Relaxed structures: MgSe

In MgSe, a fraction x of the Mg atoms was replaced by Hg. Every composition used one cell of 8 atoms with 4 of these sites, and the atoms and the lattice relaxed.

Mg3HgSe4 (Pm-3m), relaxed in PBEsol (our DFT code):
{"group": "Pm-3m", "cell": {"a": 5.528}, "sites": [["Hg", "1b", 0.5, 0.5, 0.5], ["Mg", "3d", 0, 0, 0.5], ["Se", "1a", 0, 0, 0], ["Se", "3c", 0, 0.5, 0.5]]}

Mg3HgSe4 (Pm-3m), relaxed in HSE06 (our DFT code):
{"group": "Pm-3m", "cell": {"a": 5.555}, "sites": [["Hg", "1b", 0.5, 0.5, 0.5], ["Mg", "3d", 0, 0, 0.5], ["Se", "1a", 0, 0, 0], ["Se", "3c", 0, 0.5, 0.5]]}

MgHgSe2 (P4/mmm), relaxed in r2SCAN (our DFT code):
{"group": "P4/mmm", "cell": {"a": 3.97, "c": 5.671}, "sites": [["Hg", "1b", 0, 0, 0.5], ["Mg", "1c", 0.5, 0.5, 0], ["Se", "1a", 0, 0, 0], ["Se", "1d", 0.5, 0.5, 0.5]]}

MgHgSe2 (P4/mmm), relaxed in PBEsol (our DFT code):
{"group": "P4/mmm", "cell": {"a": 3.943, "c": 5.607}, "sites": [["Hg", "1b", 0, 0, 0.5], ["Mg", "1c", 0.5, 0.5, 0], ["Se", "1a", 0, 0, 0], ["Se", "1d", 0.5, 0.5, 0.5]]}

MgHgSe2 (P4/mmm), relaxed in LDA (VASP):
{"group": "P4/mmm", "cell": {"a": 3.915, "c": 5.559}, "sites": [["Hg", "1b", 0, 0, 0.5], ["Mg", "1c", 0.5, 0.5, 0], ["Se", "1a", 0, 0, 0], ["Se", "1d", 0.5, 0.5, 0.5]]}

MgHgSe2 (P4/mmm), relaxed in HSE06 (our DFT code):
{"group": "P4/mmm", "cell": {"a": 3.964, "c": 5.66}, "sites": [["Hg", "1a", 0, 0, 0], ["Mg", "1d", 0.5, 0.5, 0.5], ["Se", "1b", 0, 0, 0.5], ["Se", "1c", 0.5, 0.5, 0]]}

MgHg3Se4 (Pm-3m), unstable to distortion according to a learned potential, relaxed in PBEsol (our DFT code):
{"group": "Pm-3m", "cell": {"a": 5.632}, "sites": [["Hg", "3c", 0, 0.5, 0.5], ["Mg", "1a", 0, 0, 0], ["Se", "1b", 0.5, 0.5, 0.5], ["Se", "3d", 0, 0, 0.5]]}

MgHg3Se4 (Pm-3m), unstable to distortion according to a learned potential, relaxed in HSE06 (our DFT code):
{"group": "Pm-3m", "cell": {"a": 5.68}, "sites": [["Hg", "3c", 0, 0.5, 0.5], ["Mg", "1a", 0, 0, 0], ["Se", "1b", 0.5, 0.5, 0.5], ["Se", "3d", 0, 0, 0.5]]}
